Relaxed structures from a DFT study of a vacancy on O's site in Ga2O3 (R-3c)

They can include metastable forms, forms that only their symmetry keeps from distorting, and reference structures, such as a clean host or a free molecule. Many lattices were held, and may come from another functional.

A supercell with the defect (32 Ga and 47 O atoms, charge +2), relaxed in r2SCAN:
79
Lattice="-4.9964 -8.6539 0 -9.9927 0 0 -4.9964 -2.8846 -8.9768" pbc="T T T"
Ga -14.96 -8.626 -8.689
Ga -9.998 -8.646 -8.676
Ga -12.491 -4.318 -8.656
Ga -7.534 -4.333 -8.722
O -14.021 -10.079 -7.852
O -16.728 -8.687 -7.93
O -9.233 -7.074 -7.862
O -11.51 -5.768 -7.851
O -6.489 -5.707 -7.856
O -9.25 -4.455 -7.855
O -6.816 -2.748 -7.884
O -8.989 -10.111 -7.799
O -11.727 -8.793 -7.839
O -14.224 -7.045 -7.846
O -14.192 -4.383 -7.759
O -11.756 -2.726 -7.805
Ga -5.125 -2.858 -7.142
Ga -12.481 -7.213 -7.029
Ga -7.486 -7.119 -7.041
Ga -9.982 -2.886 -7.033
Ga -17.358 -9.897 -6.608
Ga -12.507 -10.086 -6.438
Ga -10.003 -5.78 -6.447
Ga -14.957 -5.749 -6.416
O -10.675 -10.29 -5.63
O -15.769 -10.219 -5.623
O -13.25 -8.531 -5.601
O -8.23 -8.534 -5.629
O -15.967 -7.193 -5.62
O -10.97 -7.232 -5.601
O -13.225 -5.897 -5.593
O -8.252 -5.898 -5.622
O -10.774 -4.209 -5.601
O -5.686 -4.14 -5.592
O -8.481 -2.885 -5.61
Ga -9.961 -8.676 -4.805
Ga -15 -8.645 -4.775
Ga -7.512 -4.339 -4.784
Ga -12.362 -4.527 -4.616
Ga -12.483 -7.304 -4.182
Ga -7.484 -7.211 -4.193
Ga -9.982 -2.884 -4.189
Ga -5.127 -2.911 -4.081
O -4.205 -1.382 -3.455
O -11.486 -8.716 -3.368
O -6.514 -8.657 -3.372
O -9.225 -7.375 -3.375
O -14.228 -7.346 -3.36
O -6.734 -5.627 -3.381
O -9.025 -4.344 -3.371
O -3.993 -4.312 -3.427
O -11.755 -3.039 -3.419
O -9.252 -1.311 -3.366
O -11.734 -5.732 -3.291
O -6.814 -3.018 -3.336
Ga -2.499 -1.452 -2.565
Ga -9.964 -5.798 -2.534
Ga -5.002 -5.777 -2.546
Ga -7.534 -1.436 -2.5
Ga -15.012 -8.654 -1.954
Ga -10.003 -8.661 -1.953
Ga -12.486 -4.326 -1.872
Ga -7.511 -4.321 -1.93
O -8.263 -8.8 -1.156
O -13.266 -8.786 -1.11
O -10.74 -7.094 -1.115
O -5.754 -7.087 -1.102
O -13.495 -5.77 -1.122
O -8.479 -5.77 -1.122
O -10.738 -4.45 -1.132
O -5.752 -4.457 -1.144
O -3.274 -2.758 -1.136
O -8.266 -2.743 -1.089
O -10.982 -1.449 -1.127
O -5.987 -1.438 -1.116
Ga -12.486 -7.216 -0.374
Ga -7.511 -7.219 -0.315
Ga -10.004 -2.882 -0.293
Ga -5.019 -2.887 -0.292

A supercell with the defect (64 Ga and 95 O atoms, charge +2), relaxed in r2SCAN:
159
Lattice="9.9927 -5.7693 -4.4884 0 11.5386 -4.4884 9.9927 5.7693 4.4884" pbc="T T T"
O 10.791 4.265 -7.766
O 10.999 7.191 -7.793
Ga 9.867 5.791 -7.14
Ga 12.622 7.397 -6.607
Ga 10.011 2.9 -6.428
Ga 7.477 7.222 -6.431
O 9.235 -1.574 -5.607
O 11.727 0.136 -5.613
O 9.019 1.46 -5.612
O 11.748 2.776 -5.593
O 9.313 4.517 -5.596
O 14.207 4.45 -5.6
O 6.524 5.769 -5.611
O 9.313 7.021 -5.625
O 4.237 7.082 -5.608
O 14.207 7.089 -5.621
O 6.744 8.778 -5.595
O 11.748 8.763 -5.627
O 4.009 10.109 -5.593
O 9.019 10.078 -5.609
Ga 9.981 0.003 -4.788
Ga 7.477 4.317 -4.79
Ga 10.011 8.639 -4.793
Ga 4.992 8.654 -4.783
Ga 14.985 8.66 -4.774
Ga 12.622 4.142 -4.614
Ga 9.994 -2.876 -4.193
Ga 7.501 1.444 -4.195
Ga 12.484 1.381 -4.195
Ga 4.99 5.767 -4.192
Ga 15.009 5.775 -4.189
Ga 2.498 10.103 -4.188
Ga 7.505 10.085 -4.19
Ga 12.5 10.096 -4.181
Ga 17.459 10.076 -4.221
Ga 9.867 5.747 -4.08
O 10.791 7.274 -3.455
O 5.758 -1.313 -3.358
O 10.752 -1.311 -3.367
O 8.481 0 -3.366
O 13.491 0 -3.366
O 5.758 1.314 -3.375
O 10.752 1.311 -3.366
O 15.752 1.31 -3.358
O 8.266 3.031 -3.389
O 5.975 4.32 -3.376
O 10.999 4.348 -3.428
O 15.966 4.324 -3.363
O 3.25 5.64 -3.37
O 13.233 5.622 -3.419
O 5.742 7.342 -3.362
O 15.75 7.345 -3.374
O 0.761 7.37 -3.362
O 8.495 8.625 -3.377
O 13.471 8.643 -3.371
O 3.478 8.665 -3.362
O 18.488 8.684 -3.356
O 10.753 9.938 -3.37
O 5.757 9.963 -3.359
O 15.734 9.966 -3.37
O 8.253 11.662 -3.365
O 13.242 11.668 -3.362
O 18.174 11.666 -3.388
O 10.975 12.978 -3.364
O 15.968 12.987 -3.357
O 8.265 -3.031 -3.344
O 13.254 2.941 -3.29
O 8.181 5.641 -3.345
O 3.24 11.686 -3.313
Ga 4.991 2.885 -2.564
Ga 2.507 7.212 -2.551
Ga 7.501 -1.444 -2.538
Ga 12.484 -1.381 -2.538
Ga 9.994 2.876 -2.539
Ga 15.023 2.869 -2.505
Ga 7.466 7.232 -2.512
Ga 12.491 7.204 -2.545
Ga 17.498 7.223 -2.542
Ga 5.016 11.533 -2.544
Ga 9.995 11.532 -2.542
Ga 14.983 11.54 -2.541
Ga 5.009 -0.009 -1.954
Ga 2.501 4.335 -1.961
Ga 4.992 8.648 -1.959
Ga 7.494 12.979 -1.955
Ga 9.981 -0.003 -1.945
Ga 14.996 -0.002 -1.944
Ga 7.481 4.322 -1.938
Ga 12.5 4.324 -1.861
Ga 17.492 4.339 -1.947
Ga 9.98 8.668 -1.941
Ga 14.984 8.654 -1.95
Ga 12.485 12.986 -1.938
O 9.245 4.203 -1.15
O 13.999 -1.446 -1.13
O 1.733 -0.13 -1.11
O 6.745 -0.14 -1.122
O 11.727 -0.136 -1.119
O 16.732 -0.134 -1.132
O 4.249 1.566 -1.131
O 9.235 1.574 -1.126
O 14.24 1.567 -1.1
O 19.237 1.566 -1.094
O 1.508 2.887 -1.121
O 6.517 2.873 -1.132
O 11.5 2.882 -1.123
O 16.51 2.896 -1.112
O 4.247 4.202 -1.144
O 14.242 4.203 -1.114
O 6.74 5.903 -1.112
O 11.725 5.899 -1.135
O 16.738 5.909 -1.123
O 4.006 7.216 -1.115
O 9.018 7.209 -1.138
O 14.001 7.199 -1.14
O 6.731 8.529 -1.119
O 11.723 8.512 -1.143
O 16.737 8.53 -1.137
O 9.226 10.231 -1.125
O 14.229 10.226 -1.125
O 6.493 11.539 -1.122
O 11.499 11.539 -1.122
O 9.226 12.847 -1.119
O 6.731 14.549 -1.125
O 11.724 14.566 -1.101
O 9.018 15.868 -1.106
Ga 2.508 1.446 -0.383
Ga 7.5 1.431 -0.297
Ga 12.494 1.434 -0.284
Ga 17.474 1.447 -0.306
Ga 5.004 5.771 -0.3
Ga 9.985 5.77 -0.289
Ga 15.002 5.778 -0.29
Ga 7.494 10.098 -0.29
Ga 12.485 10.091 -0.306
Ga 9.98 14.409 -0.304
Ga 5.03 2.9 0.261
Ga 9.99 2.881 0.301
Ga 14.984 2.884 0.32
Ga 7.493 7.212 0.306
Ga 12.489 7.208 0.292
Ga 9.995 11.545 0.298
O 3.261 2.828 1.046
O 5.973 1.445 1.118
O 8.252 2.755 1.12
O 13.24 2.759 1.131
O 5.759 4.459 1.114
O 10.75 4.457 1.12
O 8.482 5.769 1.122
O 13.471 5.769 1.122
O 10.75 7.081 1.124
O 8.251 8.783 1.125
O 13.239 8.78 1.113
O 10.975 10.099 1.12
O 8.253 11.415 1.121
Ga 7.493 4.326 1.938
Ga 9.99 8.658 1.944
Ga 12.489 4.33 1.952
Ga 9.985 5.768 2.533

A supercell with the defect (32 Ga and 47 O atoms, charge +2), relaxed in HSE06:
79
Lattice="-4.9859 -8.6358 0 -9.9717 0 0 -4.9859 -2.8786 -8.9693" pbc="T T T"
Ga -14.924 -8.605 -8.677
Ga -9.973 -8.627 -8.664
Ga -7.518 -4.322 -8.713
Ga -12.463 -4.307 -8.642
O -16.688 -8.66 -7.924
O -9.21 -7.059 -7.854
O -6.474 -5.691 -7.85
O -6.798 -2.742 -7.88
O -13.991 -10.056 -7.846
O -8.967 -10.088 -7.791
O -11.698 -8.771 -7.832
O -14.19 -7.03 -7.838
O -11.485 -5.754 -7.843
O -9.228 -4.442 -7.848
O -11.727 -2.718 -7.797
O -14.159 -4.366 -7.749
Ga -5.115 -2.847 -7.144
Ga -12.452 -7.196 -7.026
Ga -7.467 -7.095 -7.038
Ga -9.958 -2.878 -7.031
Ga -17.311 -9.863 -6.61
Ga -12.479 -10.064 -6.428
Ga -9.981 -5.767 -6.436
Ga -14.92 -5.732 -6.403
O -10.652 -10.268 -5.627
O -15.736 -10.194 -5.62
O -13.22 -8.515 -5.595
O -8.209 -8.519 -5.625
O -15.927 -7.176 -5.615
O -10.941 -7.219 -5.595
O -13.193 -5.88 -5.587
O -8.233 -5.883 -5.618
O -10.752 -4.204 -5.593
O -5.672 -4.131 -5.584
O -8.459 -2.879 -5.605
Ga -9.935 -8.661 -4.807
Ga -14.967 -8.627 -4.776
Ga -7.494 -4.331 -4.784
Ga -12.326 -4.529 -4.603
Ga -12.453 -7.296 -4.174
Ga -7.465 -7.196 -4.185
Ga -9.958 -2.878 -4.181
Ga -5.117 -2.908 -4.068
O -4.193 -1.385 -3.455
O -11.461 -8.7 -3.363
O -6.5 -8.639 -3.37
O -9.201 -7.359 -3.373
O -14.194 -7.33 -3.357
O -6.715 -5.618 -3.378
O -9.006 -4.336 -3.367
O -3.982 -4.303 -3.425
O -11.727 -3.034 -3.417
O -9.23 -1.311 -3.363
O -11.704 -5.727 -3.286
O -6.797 -3.011 -3.33
Ga -2.492 -1.45 -2.57
Ga -9.938 -5.788 -2.535
Ga -4.988 -5.765 -2.548
Ga -7.518 -1.434 -2.499
Ga -14.981 -8.636 -1.949
Ga -9.98 -8.643 -1.947
Ga -12.457 -4.315 -1.859
Ga -7.492 -4.312 -1.923
O -8.245 -8.78 -1.156
O -13.237 -8.766 -1.109
O -10.716 -7.081 -1.114
O -5.74 -7.073 -1.101
O -13.461 -5.758 -1.121
O -8.457 -5.757 -1.12
O -10.715 -4.437 -1.13
O -5.738 -4.446 -1.142
O -3.266 -2.754 -1.134
O -8.248 -2.739 -1.085
O -10.955 -1.445 -1.127
O -5.97 -1.435 -1.113
Ga -12.457 -7.202 -0.384
Ga -7.492 -7.203 -0.319
Ga -9.981 -2.874 -0.296
Ga -5.008 -2.88 -0.294

A supercell with the defect (32 Ga and 47 O atoms, charge +2), relaxed in PBEsol:
79
Lattice="-5.0039 -8.667 0 -10.0078 0 0 -5.0039 -2.889 -8.9679" pbc="T T T"
Ga -10.009 -8.659 -8.659
Ga -14.98 -8.638 -8.671
Ga -7.543 -4.339 -8.704
Ga -12.508 -4.324 -8.639
O -16.753 -8.7 -7.924
O -9.246 -7.081 -7.853
O -6.824 -2.749 -7.875
O -14.036 -10.094 -7.845
O -8.997 -10.128 -7.793
O -11.742 -8.807 -7.831
O -14.245 -7.053 -7.837
O -11.523 -5.776 -7.843
O -6.494 -5.715 -7.847
O -9.262 -4.462 -7.846
O -11.771 -2.727 -7.798
O -14.211 -4.39 -7.749
Ga -5.129 -2.862 -7.143
Ga -12.497 -7.223 -7.03
Ga -7.495 -7.127 -7.041
Ga -9.994 -2.888 -7.035
Ga -17.38 -9.909 -6.598
Ga -12.523 -10.101 -6.422
Ga -14.977 -5.756 -6.399
Ga -10.017 -5.788 -6.432
O -10.688 -10.308 -5.623
O -15.788 -10.237 -5.618
O -13.267 -8.542 -5.596
O -8.239 -8.545 -5.623
O -15.99 -7.203 -5.613
O -10.986 -7.243 -5.594
O -13.24 -5.908 -5.587
O -8.261 -5.909 -5.615
O -10.788 -4.214 -5.594
O -5.692 -4.145 -5.587
O -8.494 -2.889 -5.603
Ga -15.02 -8.658 -4.779
Ga -9.973 -8.689 -4.809
Ga -7.52 -4.346 -4.788
Ga -12.377 -4.534 -4.614
Ga -12.499 -7.316 -4.17
Ga -7.493 -7.221 -4.18
Ga -9.994 -2.888 -4.176
Ga -5.131 -2.915 -4.068
O -4.211 -1.381 -3.451
O -11.499 -8.729 -3.365
O -6.519 -8.67 -3.369
O -14.248 -7.358 -3.356
O -9.237 -7.387 -3.372
O -6.742 -5.633 -3.377
O -9.033 -4.351 -3.367
O -3.994 -4.316 -3.423
O -11.769 -3.044 -3.413
O -9.265 -1.31 -3.363
O -11.753 -5.738 -3.284
O -6.823 -3.023 -3.332
Ga -5.006 -5.785 -2.552
Ga -2.501 -1.453 -2.57
Ga -9.977 -5.806 -2.539
Ga -7.543 -1.438 -2.505
Ga -15.034 -8.666 -1.944
Ga -10.014 -8.674 -1.944
Ga -12.501 -4.331 -1.858
Ga -7.519 -4.328 -1.92
O -8.271 -8.815 -1.155
O -13.282 -8.802 -1.109
O -10.752 -7.103 -1.114
O -5.759 -7.095 -1.1
O -13.515 -5.778 -1.12
O -8.492 -5.778 -1.12
O -10.75 -4.458 -1.131
O -5.756 -4.466 -1.143
O -3.276 -2.76 -1.134
O -8.275 -2.746 -1.087
O -10.998 -1.45 -1.125
O -5.995 -1.439 -1.114
Ga -12.502 -7.228 -0.385
Ga -7.519 -7.229 -0.322
Ga -10.015 -2.885 -0.299
Ga -5.025 -2.891 -0.299
